Relaxed structures: ZrVMn

A uniaxial stress strained ZrVMn along [010]. Positive strain is tensile. Indices refer to the conventional cell of the ordered crystal (Imma). On the cubic axes of the simpler crystal in which V and Mn aren't told apart, [010] is of the type <110>. The atoms and the rest of the lattice relaxed, so that the only stress is the imposed one.

ZrVMn (Imma), -0.75% uniaxial strain along [010], relaxed in PBE (VASP):
{"group": "Imma", "cell": {"a": 5.069, "b": 5.14, "c": 7.086}, "sites": [["Mn", "4c", 0.25, 0.25, 0.25], ["V", "4a", 0, 0, 0], ["Zr", "4e", 0, 0.25, 0.6217]]}

ZrVMn (Imma), +0.75% uniaxial strain along [010], relaxed in PBE (VASP):
{"group": "Imma", "cell": {"a": 5.055, "b": 5.218, "c": 7.032}, "sites": [["Mn", "4c", 0.25, 0.25, 0.25], ["V", "4a", 0, 0, 0], ["Zr", "4e", 0, 0.25, 0.6209]]}

ZrVMn (Imma), +1.5% uniaxial strain along [010], relaxed in PBE (VASP):
{"group": "Imma", "cell": {"a": 5.049, "b": 5.256, "c": 7.005}, "sites": [["Mn", "4c", 0.25, 0.25, 0.25], ["V", "4a", 0, 0, 0], ["Zr", "4e", 0, 0.25, 0.6205]]}

ZrVMn (Imma), +1.5% uniaxial strain along [010], other dimensions held, relaxed in PBE (VASP):
{"group": "Imma", "cell": {"a": 5.061, "b": 5.256, "c": 7.059}, "sites": [["Mn", "4c", 0.25, 0.25, 0.25], ["V", "4a", 0, 0, 0], ["Zr", "4e", 0, 0.25, 0.6208]]}
